Relaxed structures: GeSbTe3

In a sheet of GeSbTe3, one Sb atom in 8 was replaced by P, Se or Pb. All runs used one cell of 40 atoms, in which the atoms and the in-plane lattice relaxed.

A sheet of GeSbTe3, relaxed in PBEsol:
40
Lattice="-6.9554 8.1587 0 -6.9554 -8.1587 0 0 0 20.484" pbc="T T F"
Te -6.424 -5.099 6.628
Te -9.821 -3.059 6.615
Te -2.866 -3.059 6.615
Te -6.424 -1.02 6.628
Te -9.821 1.02 6.615
Te -2.866 1.02 6.615
Te -6.424 3.059 6.628
Te -6.424 7.139 6.628
Ge -7.531 -7.139 8.153
Ge -7.531 -3.059 8.153
Ge -7.531 1.02 8.153
Ge -7.531 5.099 8.153
Sb -11.015 -1.02 8.4
Sb -4.06 -1.02 8.4
Sb -11.015 3.059 8.4
Sb -4.06 3.059 8.4
Te -8.538 -5.099 10.21
Te -8.538 -1.02 10.21
Te -1.582 -1.02 10.21
Te -8.538 3.059 10.21
Te -5.373 -3.059 10.274
Te -12.329 1.02 10.274
Te -5.373 1.02 10.274
Te -5.373 5.099 10.274
Sb -9.851 -3.059 12.084
Sb -2.896 -3.059 12.084
Sb -9.851 1.02 12.084
Sb -2.896 1.02 12.084
Ge -6.38 -5.099 12.331
Ge -6.38 -1.02 12.331
Ge -6.38 3.059 12.331
Ge -6.38 7.139 12.331
Te -7.487 -7.139 13.856
Te -7.487 -3.059 13.856
Te -11.045 -1.02 13.869
Te -4.09 -1.02 13.869
Te -7.487 1.02 13.856
Te -11.045 3.059 13.869
Te -4.09 3.059 13.869
Te -7.487 5.099 13.856

P substituting for Sb in a sheet of GeSbTe3, 1 in 8, relaxed in r2SCAN:
40
Lattice="-7.0379 8.2351 0 -7.0379 -8.2351 0 0 0 20.484" pbc="T T F"
Te -9.922 -3.081 6.606
Te -2.884 -3.095 6.606
Te -6.492 -1.044 6.591
Te -9.95 1.029 6.589
Te -2.856 1.029 6.624
Te -6.492 3.102 6.591
Te -6.517 -5.121 6.654
Te -6.517 7.18 6.654
Ge -7.607 1.029 8.042
Ge -7.566 -7.206 8.174
Ge -7.647 -3.037 8.173
Ge -7.647 5.096 8.173
Sb -11.146 -1.022 8.404
Sb -4.095 -1.028 8.372
Sb -11.146 3.08 8.404
Sb -4.095 3.087 8.372
Te -8.672 -5.155 10.227
Te -1.634 -1.021 10.227
Te -5.393 -3.097 10.276
Te -8.719 -0.943 10.258
Te -12.357 1.029 10.296
Te -5.421 1.029 10.261
Te -8.719 3.002 10.258
Te -5.393 5.155 10.276
Sb -9.931 -3.052 12.035
Sb -2.894 -3.125 12.035
Sb -2.971 1.029 12.126
Ge -6.439 -5.192 12.34
Ge -6.493 -1.053 12.329
P -9.987 1.029 12.32
Ge -6.493 3.112 12.329
Ge -6.439 7.251 12.34
Te -11.076 -0.858 13.798
Te -7.762 1.029 13.771
Te -11.076 2.917 13.798
Te -7.596 -7.206 13.879
Te -7.544 -3.11 13.865
Te -4.192 -1.042 13.869
Te -4.192 3.1 13.869
Te -7.544 5.169 13.865

P substituting for Sb in a sheet of GeSbTe3, 1 in 8, relaxed in PBEsol:
40
Lattice="-6.9316 8.1129 0 -6.9316 -8.1129 0 0 0 20.484" pbc="T T F"
Te -9.769 -3.047 6.619
Te -2.838 -3.037 6.619
Te -6.406 -1.027 6.636
Te -9.793 1.014 6.588
Te -6.406 3.055 6.636
Te -6.438 -5.041 6.668
Te -2.806 1.014 6.651
Te -6.438 7.069 6.668
Ge -7.511 1.014 8.133
Ge -7.462 -7.099 8.24
Ge -7.526 -3.011 8.226
Ge -7.526 5.039 8.226
Sb -10.981 -1.013 8.384
Sb -4.039 -1.013 8.403
Sb -10.981 3.042 8.384
Sb -4.039 3.041 8.403
Te -8.51 -5.082 10.229
Te -1.578 -1.002 10.229
Te -5.339 -3.054 10.292
Te -8.578 -0.915 10.266
Te -12.165 1.014 10.325
Te -5.366 1.014 10.28
Te -8.578 2.943 10.266
Te -5.339 5.082 10.292
Sb -2.864 -3.076 12.084
Sb -9.796 -3.009 12.084
P -9.807 1.014 12.06
Sb -2.914 1.014 12.126
Ge -6.334 -5.111 12.302
Ge -6.393 -1.031 12.287
Ge -6.393 3.059 12.287
Ge -6.334 7.139 12.302
Te -10.885 -0.796 13.73
Te -7.677 1.014 13.695
Te -10.885 2.825 13.73
Te -7.468 -7.099 13.867
Te -7.423 -3.062 13.857
Te -4.129 -1.029 13.875
Te -4.129 3.057 13.875
Te -7.423 5.09 13.857

Se substituting for Sb in a sheet of GeSbTe3, 1 in 8, relaxed in r2SCAN:
40
Lattice="-7.0874 8.2232 0 -7.0874 -8.2232 0 0 0 20.484" pbc="T T F"
Te -10.039 1.028 6.55
Te -6.551 -5.093 6.634
Te -10.012 -3.105 6.598
Te -2.925 -3.063 6.598
Te -6.538 -1.015 6.596
Te -6.538 3.071 6.596
Te -6.551 7.149 6.634
Te -2.868 1.028 6.661
Ge -7.716 1.028 8.028
Ge -7.706 -3.044 8.094
Ge -7.706 5.1 8.094
Ge -7.639 -7.195 8.162
Sb -11.224 -1.044 8.365
Sb -4.136 -1.02 8.437
Sb -11.224 3.1 8.365
Sb -4.136 3.076 8.437
Te -8.742 -5.143 10.227
Te -8.749 -0.986 10.249
Te -1.655 -1.025 10.227
Te -8.749 3.042 10.249
Te -5.428 -3.103 10.285
Te -12.47 1.028 10.302
Te -5.458 1.028 10.291
Te -5.428 5.158 10.285
Se -10.026 1.028 11.899
Sb -10.045 -3.06 12.113
Sb -2.957 -3.108 12.113
Sb -2.963 1.028 12.115
Ge -6.499 -5.136 12.394
Ge -6.476 -1.032 12.403
Ge -6.476 3.088 12.403
Ge -6.499 7.192 12.394
Te -11.215 -0.924 13.789
Te -7.707 1.028 13.779
Te -11.215 2.98 13.789
Te -7.632 -7.195 13.886
Te -7.627 -3.067 13.9
Te -4.173 -1.037 13.92
Te -4.173 3.092 13.92
Te -7.627 5.123 13.9

Se substituting for Sb in a sheet of GeSbTe3, 1 in 8, relaxed in PBEsol:
40
Lattice="-6.9772 8.1101 0 -6.9772 -8.1101 0 0 0 20.484" pbc="T T F"
Te -9.845 -3.064 6.617
Te -2.868 -3.019 6.617
Te -6.452 -1.01 6.635
Te -9.869 1.014 6.577
Te -6.452 3.037 6.635
Te -6.466 -5.029 6.66
Te -2.83 1.014 6.66
Te -6.466 7.056 6.66
Ge -7.585 1.014 8.127
Ge -7.527 -7.096 8.218
Ge -7.581 -3.017 8.186
Ge -7.581 5.044 8.186
Sb -11.05 -1.024 8.37
Sb -4.079 -1.007 8.423
Sb -4.079 3.035 8.423
Sb -11.05 3.051 8.37
Te -8.579 -5.075 10.22
Te -8.592 -0.974 10.242
Te -1.602 -1.007 10.22
Te -8.592 3.002 10.242
Te -5.369 -3.06 10.294
Te -12.295 1.014 10.313
Te -5.407 1.014 10.296
Te -5.369 5.088 10.294
Se -9.857 1.014 11.94
Sb -2.899 -3.054 12.108
Sb -9.876 -3.029 12.108
Sb -2.923 1.014 12.114
Ge -6.392 -5.079 12.311
Ge -6.386 -1.031 12.314
Ge -6.386 3.059 12.314
Ge -6.392 7.107 12.311
Te -7.607 1.014 13.738
Te -11.027 -0.883 13.769
Te -11.027 2.911 13.769
Te -7.507 -7.096 13.854
Te -7.485 -3.042 13.869
Te -4.128 -1.019 13.903
Te -4.128 3.047 13.903
Te -7.485 5.07 13.869

Pb substituting for Sb in a sheet of GeSbTe3, 1 in 8, relaxed in r2SCAN:
40
Lattice="-7.0639 8.2941 0 -7.0639 -8.2941 0 0 0 20.484" pbc="T T F"
Te -6.528 -5.179 6.607
Te -9.993 -3.096 6.593
Te -2.93 -3.125 6.593
Te -6.525 -1.026 6.588
Te -10 1.037 6.624
Te -2.91 1.037 6.593
Te -6.525 3.1 6.588
Te -6.528 7.253 6.607
Ge -7.638 -7.257 8.086
Ge -7.673 -3.073 8.08
Ge -7.661 1.037 8.088
Ge -7.673 5.146 8.08
Sb -11.204 -1.033 8.426
Sb -4.115 -1.041 8.379
Sb -11.204 3.106 8.426
Sb -4.115 3.115 8.379
Te -8.696 -5.168 10.178
Te -5.441 -3.101 10.244
Te -8.689 -1.05 10.16
Te -1.632 -1.053 10.178
Te -12.531 1.037 10.222
Te -8.689 3.124 10.16
Te -5.441 5.174 10.244
Te -5.417 1.037 10.251
Sb -2.903 1.037 12.035
Sb -10.011 -3.095 12.076
Sb -2.947 -3.125 12.076
Pb -10.01 1.037 12.222
Ge -6.466 -5.137 12.43
Ge -6.457 -0.99 12.425
Ge -6.457 3.064 12.425
Ge -6.466 7.21 12.43
Te -4.09 -1.027 13.839
Te -4.09 3.101 13.839
Te -7.584 -7.257 13.861
Te -7.643 -3.074 13.869
Te -7.643 5.147 13.869
Te -11.274 -1.186 13.961
Te -7.479 1.037 13.987
Te -11.274 3.259 13.961

Pb substituting for Sb in a sheet of GeSbTe3, 1 in 8, relaxed in PBEsol:
40
Lattice="-6.9655 8.1721 0 -6.9655 -8.1721 0 0 0 20.484" pbc="T T F"
Te -6.439 -5.099 6.642
Te -2.884 -3.082 6.615
Te -9.849 -3.047 6.615
Te -6.432 -1.017 6.61
Te -9.861 1.022 6.635
Te -2.86 1.022 6.611
Te -6.432 3.06 6.61
Te -6.439 7.142 6.642
Ge -7.549 1.022 8.136
Ge -7.53 -7.151 8.16
Ge -7.561 -3.027 8.15
Ge -7.561 5.07 8.15
Sb -11.045 -1.018 8.432
Sb -4.061 -1.022 8.384
Sb -11.045 3.061 8.432
Sb -4.061 3.066 8.384
Te -8.543 -5.093 10.177
Te -8.534 -1.016 10.167
Te -1.578 -1.036 10.177
Te -8.534 3.059 10.167
Te -5.397 -3.053 10.259
Te -12.373 1.022 10.262
Te -5.378 1.022 10.261
Te -5.397 5.096 10.259
Sb -2.874 1.022 12.042
Sb -2.905 -3.081 12.059
Sb -9.87 -3.048 12.059
Pb -9.874 1.022 12.239
Ge -6.386 -5.076 12.342
Ge -6.369 -0.989 12.345
Ge -6.369 3.032 12.345
Ge -6.386 7.119 12.342
Te -7.482 -7.151 13.833
Te -7.53 -3.035 13.832
Te -4.042 -1.021 13.825
Te -4.042 3.064 13.825
Te -7.53 5.078 13.832
Te -11.133 -1.177 13.939
Te -7.353 1.022 13.947
Te -11.133 3.22 13.939
